Relaxed structures: Nb5Ir4Pd

In Nb5Ir4Pd, every Nb atom was replaced by V, Hf or Ta. Each began in the structure of Nb5Ir4Pd, and the atoms and the lattice relaxed within its symmetry.

Nb5Ir4Pd (P4/mmm), relaxed in optPBE-vdW (VASP):
{"group": "P4/mmm", "cell": {"a": 2.873, "c": 19.729}, "sites": [["Ir", "2h", 0.5, 0.5, 0.0986], ["Ir", "2h", 0.5, 0.5, 0.2984], ["Nb", "1a", 0, 0, 0], ["Nb", "2g", 0, 0, 0.1982], ["Nb", "2g", 0, 0, 0.3954], ["Pd", "1d", 0.5, 0.5, 0.5]]}

V5Ir4Pd (P4/mmm), relaxed in PBEsol (VASP):
{"group": "P4/mmm", "cell": {"a": 2.711, "c": 18.403}, "sites": [["Ir", "2h", 0.5, 0.5, 0.0989], ["Ir", "2h", 0.5, 0.5, 0.2985], ["Pd", "1d", 0.5, 0.5, 0.5], ["V", "1a", 0, 0, 0], ["V", "2g", 0, 0, 0.1984], ["V", "2g", 0, 0, 0.3955]]}

V5Ir4Pd (P4/mmm), relaxed in optPBE-vdW (VASP):
{"group": "P4/mmm", "cell": {"a": 2.752, "c": 18.61}, "sites": [["Ir", "2h", 0.5, 0.5, 0.0988], ["Ir", "2h", 0.5, 0.5, 0.2982], ["Pd", "1d", 0.5, 0.5, 0.5], ["V", "1a", 0, 0, 0], ["V", "2g", 0, 0, 0.1982], ["V", "2g", 0, 0, 0.395]]}

Hf5Ir4Pd (P4/mmm), unstable to distortion according to a learned potential, relaxed in PBEsol (VASP):
{"group": "P4/mmm", "cell": {"a": 3.078, "c": 17.959}, "sites": [["Hf", "1a", 0, 0, 0], ["Hf", "2g", 0, 0, 0.1994], ["Hf", "2g", 0, 0, 0.3972], ["Ir", "2h", 0.5, 0.5, 0.1008], ["Ir", "2h", 0.5, 0.5, 0.2989], ["Pd", "1d", 0.5, 0.5, 0.5]]}

Hf5Ir4Pd (P4/mmm), unstable to distortion according to a learned potential, relaxed in optPBE-vdW (VASP):
{"group": "P4/mmm", "cell": {"a": 3.137, "c": 18.078}, "sites": [["Hf", "1a", 0, 0, 0], ["Hf", "2g", 0, 0, 0.1993], ["Hf", "2g", 0, 0, 0.3968], ["Ir", "2h", 0.5, 0.5, 0.1008], ["Ir", "2h", 0.5, 0.5, 0.2987], ["Pd", "1d", 0.5, 0.5, 0.5]]}

Ta5Ir4Pd (P4/mmm), relaxed in PBEsol (VASP):
{"group": "P4/mmm", "cell": {"a": 2.836, "c": 19.486}, "sites": [["Ir", "2h", 0.5, 0.5, 0.0988], ["Ir", "2h", 0.5, 0.5, 0.2982], ["Pd", "1d", 0.5, 0.5, 0.5], ["Ta", "1a", 0, 0, 0], ["Ta", "2g", 0, 0, 0.1982], ["Ta", "2g", 0, 0, 0.3957]]}

Ta5Ir4Pd (P4/mmm), relaxed in optPBE-vdW (VASP):
{"group": "P4/mmm", "cell": {"a": 2.877, "c": 19.728}, "sites": [["Ir", "2h", 0.5, 0.5, 0.0987], ["Ir", "2h", 0.5, 0.5, 0.2979], ["Pd", "1d", 0.5, 0.5, 0.5], ["Ta", "1a", 0, 0, 0], ["Ta", "2g", 0, 0, 0.198], ["Ta", "2g", 0, 0, 0.3953]]}

V5Ir4Pd (P4/mmm), held on the lattice of Nb5Ir4Pd, relaxed in r2SCAN (VASP):
{"group": "P4/mmm", "cell": {"a": 2.853, "c": 19.584}, "sites": [["Ir", "2h", 0.5, 0.5, 0.0969], ["Ir", "2h", 0.5, 0.5, 0.2952], ["Pd", "1d", 0.5, 0.5, 0.5], ["V", "1a", 0, 0, 0], ["V", "2g", 0, 0, 0.1953], ["V", "2g", 0, 0, 0.3883]]}

V5Ir4Pd (P4/mmm), held on the lattice of Nb5Ir4Pd, relaxed in PBEsol (VASP):
{"group": "P4/mmm", "cell": {"a": 2.83, "c": 19.488}, "sites": [["Ir", "2h", 0.5, 0.5, 0.0975], ["Ir", "2h", 0.5, 0.5, 0.2961], ["Pd", "1d", 0.5, 0.5, 0.5], ["V", "1a", 0, 0, 0], ["V", "2g", 0, 0, 0.1959], ["V", "2g", 0, 0, 0.3896]]}

V5Ir4Pd (P4/mmm), held on the lattice of Nb5Ir4Pd, relaxed in optPBE-vdW (VASP):
{"group": "P4/mmm", "cell": {"a": 2.873, "c": 19.728}, "sites": [["Ir", "2h", 0.5, 0.5, 0.0971], ["Ir", "2h", 0.5, 0.5, 0.2955], ["Pd", "1d", 0.5, 0.5, 0.5], ["V", "1a", 0, 0, 0], ["V", "2g", 0, 0, 0.1954], ["V", "2g", 0, 0, 0.3885]]}
